Crystal record: Au4OS (P-43m)

Au4OS was modelled from Cu4OS (P-43m; itself made from Cu2O by substitution) by replacing Cu by Au.

How was it computed?
The geometry is from PBEsol (our DFT code, 420 eV cutoff) under symmetry constraints. Single-point runs followed with rSCAN (GPAW). Values from the machine-learned potential MACE-MPA-0 follow a separate relaxation.

Computing times, on virtual CPUs of a shared Intel Xeon (Granite Rapids) server
Method | k-points | One run
PBEsol (our DFT code) | 4×4×4 | 15 s on 1 CPU
rSCAN (GPAW) | 4×4×4 | not given
MACE-MPA-0 | n/a | under 1 s on 1 CPU
One run is the wall time to compute the 6-atom cell from scratch, at fixed geometry with those k-points, plus any analysis of its bands, orbitals and charges, which differs between methods.

The formation energy's elemental references include the S8 molecule.

What does the calculation predict?
Property | PBEsol | MACE-MPA-0 | rSCAN
Band gap (eV) | 1.09 | n/a | 1.45
Formation energy (eV/atom) | 0.029 | −0.031 | n/a
Volume per atom (Å³) | 20.09 | 20.87 | n/a
Bulk modulus (GPa) | 101 | n/a | n/a
Harmonic-mean electron mass (m_e) | 0.500 | n/a | 0.495
Harmonic-mean hole mass (m_e) | 0.26 | n/a | 0.32
Shear modulus (GPa) | 3 | n/a | n/a
Highest TO phonon at Γ (cm⁻¹) | 541 | 387 | n/a

In PBEsol the gap is direct; the valence edge is mainly Au d and Au s. In GPAW, PBEsol gives a band gap of 0.97 eV, a formation energy of 0.078 eV/atom and a volume per atom of 20.59 Å³.

What is known of its stability?
At 0 K, PBEsol finds no imaginary vibration at the zone centre, though MACE-MPA-0 finds almost no stiffness against one strain. In PBEsol it is unstable against its elements.

Where are the atoms?
The crystal is cubic (P-43m). Its primitive cell in extended XYZ format, in Å:
6
Lattice="4.9397 0 0 0 4.9397 0 0 0 4.9397" pbc="T T T"
O 2.47 2.47 2.47
S 0 0 0
Au 1.283 1.283 3.657
Au 3.657 1.283 1.283
Au 1.283 3.657 1.283
Au 3.657 3.657 3.657